Relaxed structures: In2PAs

Hydrostatic pressure was applied to In2PAs. The atoms and the lattice relaxed at each pressure.

In2PAs (P-4m2), at 1 GPa, relaxed in PBE (VASP):
{"group": "P-4m2", "cell": {"a": 4.271, "c": 6.032}, "sites": [["As", "1c", 0.5, 0.5, 0.5], ["In", "2g", 0, 0.5, 0.2414], ["P", "1a", 0, 0, 0]]}

In2PAs (P-4m2), at 2 GPa, relaxed in PBE (VASP):
{"group": "P-4m2", "cell": {"a": 4.247, "c": 5.994}, "sites": [["As", "1c", 0.5, 0.5, 0.5], ["In", "2g", 0, 0.5, 0.2414], ["P", "1a", 0, 0, 0]]}

In2PAs (P-4m2), at 4 GPa, relaxed in PBE (VASP):
{"group": "P-4m2", "cell": {"a": 4.206, "c": 5.935}, "sites": [["As", "1c", 0.5, 0.5, 0.5], ["In", "2g", 0, 0.5, 0.2413], ["P", "1a", 0, 0, 0]]}
